Relaxed structures: TaSi2

In TaSi2, a fraction x of the Ta atoms was replaced by Nb. Every composition used one cell of 9 atoms with 3 of these sites, and the atoms and the lattice relaxed.

TaSi2 (P6222), relaxed in PBE (GPAW):
{"group": "P6_222", "cell": {"a": 4.811, "c": 6.602}, "sites": [["Si", "6j", 0.159, 0.318, 0.5], ["Ta", "3d", 0, 0.5, "1/6"]]}
